Magnetic moments of MnSi12C2 (Imma)

The starting structure is that of MgB12C2 (Imma), with Mg replaced by Mn, and B replaced by Si.

Method
VASP relaxed the atoms and the lattice in PBE, with PBE PAW potentials (C, Si, Mn_pv), a 520 eV cutoff, Gaussian smearing of 0.1 eV and 4×4×4 k-points along the computed cell's own vectors. The spins are collinear and spin–orbit coupling is left out, so no moment has an orbital part. An atom's moment is the part within a sphere round it, so the atoms' moments needn't add up to the cell's.

Computing times, on virtual CPUs of a shared Intel Xeon server
Method | k-points | Work | Runs | Total CPU time
PBE (VASP) | 4×4×4 | 1 cell of 30 atoms, relaxed | 4 | 2.2 h
A total includes any relaxation, mostly from another method's geometry, and further runs for band edges, spin states, other properties or references, whose cells and meshes can differ.

The atoms moved far, or the cell changed much in shape, as it relaxed. So its bonds may not be those of the starting structure. The PBE formation energy is against the pure elements, each relaxed by the same method, and has no fitted corrections. In a test on known compounds, such values lay typically 0.05 eV per atom from measured enthalpies, and over 0.18 in one case of ten.

Structure
The crystal is orthorhombic, Imma (No. 74), with a = 7.617 Å, b = 10.317 Å, c = 11.176 Å. These and the sites are of the conventional cell, and the computed one has 30 atoms.

Element | Site | Position | Spin moment in PBE (μB)
C | 8h | 0, 0.1782, 0.2672 | 0.00
Si | 16j | 0.3361, 0.1261, 0.1023 | 0.00
Si | 8h | 0, 0.0998, 0.1178 | 0.00
Si | 16j | 0.1898, 0.1085, 0.6458 | 0.00
Si | 8h | 0, 0.6309, 0.0942 | 0.00
Mn | 4e | 0, 1/4, 0.5474 | 0.00

Results
Property | Method and value
Net spin moment of the 30-atom cell | PBE gives 0.00 μB
Formation energy | PBE gives 0.326 eV/atom
Volume | PBE gives 14.64 Å³ per atom

In PBE the state given has no atom with a moment of 0.1 μB or more, and no gap or one of under 0.1 eV. Its spins started with sizes of 4 μB on Mn. The crystal was first relaxed from a start with parallel spins, and one other pattern of signs was then tried at that geometry. That ended with much the same moments as the first. An order that wasn't tried may lie lower. The relaxation kept the symmetry of the atoms and their starting spins. Any distortions of under 0.02 Å were then averaged out.

As the formation energy is positive, the crystal is unstable against its elements in this method.